Relaxed structures: K2MoO2S2

In K2MoO2S2, every K atom was replaced by Na, Rb or Tl. Each began in the structure of K2MoO2S2, and the atoms and the lattice relaxed within its symmetry.

K2MoO2S2 (C2/c), relaxed in HSE12s:
{"group": "C2/c", "cell": {"a": 11.524, "b": 7.051, "c": 10.005, "beta": 123.68}, "sites": [["K", "8f", 0.2166, 0.0566, 0.8308], ["Mo", "4e", 0, 0.4288, 0.25], ["O", "8f", 0.1476, 0.433, 0.8321], ["S", "8f", 0.018, 0.2432, 0.4379]]}

Na2MoO2S2 (C2/c), relaxed in r2SCAN:
{"group": "C2/c", "cell": {"a": 11.81, "b": 6.802, "c": 8.923, "beta": 124.91}, "sites": [["Mo", "4e", 0, 0.3317, 0.75], ["Na", "8f", 0.1467, 0.1244, 0.1941], ["O", "8f", 0.024, 0.1826, 0.6115], ["S", "8f", 0.1848, 0.4781, 0.4186]]}

Na2MoO2S2 (C2/c), relaxed in HSE12s:
{"group": "C2/c", "cell": {"a": 12.191, "b": 6.78, "c": 9.014, "beta": 125.86}, "sites": [["Mo", "4e", 0, 0.3358, 0.75], ["Na", "8f", 0.1467, 0.109, 0.1968], ["O", "8f", 0.0129, 0.1873, 0.6064], ["S", "8f", 0.1819, 0.4755, 0.4073]]}

Rb2MoO2S2 (C2/c), relaxed in HSE12s:
{"group": "C2/c", "cell": {"a": 11.856, "b": 7.322, "c": 10.254, "beta": 123.1}, "sites": [["Mo", "4e", 0, 0.4263, 0.25], ["O", "8f", 0.1422, 0.4403, 0.8269], ["Rb", "8f", 0.2139, 0.0553, 0.83], ["S", "8f", 0.0188, 0.2485, 0.4346]]}

Tl2MoO2S2 (C2/c), relaxed in PBEsol:
{"group": "C2/c", "cell": {"a": 10.631, "b": 7.32, "c": 9.75, "beta": 120.71}, "sites": [["Mo", "4e", 0, 0.3101, 0.75], ["O", "8f", 0.0805, 0.1749, 0.6674], ["S", "8f", 0.1684, 0.4868, 0.9401], ["Tl", "8f", 0.1216, 0.2139, 0.1638]]}

Tl2MoO2S2 (C2/c), relaxed in r2SCAN:
{"group": "C2/c", "cell": {"a": 10.829, "b": 7.428, "c": 9.963, "beta": 122.23}, "sites": [["Mo", "4e", 0, 0.3169, 0.75], ["O", "8f", 0.078, 0.1835, 0.6696], ["S", "8f", 0.1706, 0.4905, 0.9405], ["Tl", "8f", 0.1229, 0.2029, 0.1651]]}

Tl2MoO2S2 (C2/c), relaxed in HSE12s:
{"group": "C2/c", "cell": {"a": 11.036, "b": 7.479, "c": 10.12, "beta": 120.31}, "sites": [["Mo", "4e", 0, 0.3087, 0.75], ["O", "8f", 0.074, 0.1782, 0.6695], ["S", "8f", 0.1626, 0.4806, 0.9299], ["Tl", "8f", 0.1257, 0.216, 0.1567]]}

Tl2MoO2S2 (C2/c), held on the lattice of K2MoO2S2, relaxed in HSE06:
{"group": "C2/c", "cell": {"a": 11.576, "b": 7.077, "c": 10.088, "beta": 123.98}, "sites": [["Mo", "4e", 0, 0.4318, 0.25], ["O", "8f", 0.1487, 0.4304, 0.8321], ["S", "8f", 0.0203, 0.2502, 0.44], ["Tl", "8f", 0.2185, 0.0413, 0.8326]]}

Tl2MoO2S2 (C2/c), held on the lattice of K2MoO2S2, relaxed in PBEsol:
{"group": "C2/c", "cell": {"a": 11.186, "b": 6.979, "c": 9.65, "beta": 121.71}, "sites": [["Mo", "4e", 0, 0.4333, 0.25], ["O", "8f", 0.1528, 0.4271, 0.8294], ["S", "8f", 0.0205, 0.2472, 0.447], ["Tl", "8f", 0.2123, 0.0364, 0.8353]]}

Tl2MoO2S2 (C2/c), held on the lattice of K2MoO2S2, relaxed in r2SCAN:
{"group": "C2/c", "cell": {"a": 11.243, "b": 7.086, "c": 9.738, "beta": 122.24}, "sites": [["Mo", "4e", 0, 0.4294, 0.25], ["O", "8f", 0.1522, 0.4328, 0.8298], ["S", "8f", 0.0201, 0.247, 0.4461], ["Tl", "8f", 0.2093, 0.0468, 0.8319]]}

Tl2MoO2S2 (C2/c), held on the lattice of K2MoO2S2, relaxed in HSE12s:
{"group": "C2/c", "cell": {"a": 11.534, "b": 7.05, "c": 10.015, "beta": 123.76}, "sites": [["Mo", "4e", 0, 0.4314, 0.25], ["O", "8f", 0.1482, 0.4314, 0.8317], ["S", "8f", 0.02, 0.2495, 0.4405], ["Tl", "8f", 0.2176, 0.0437, 0.8319]]}
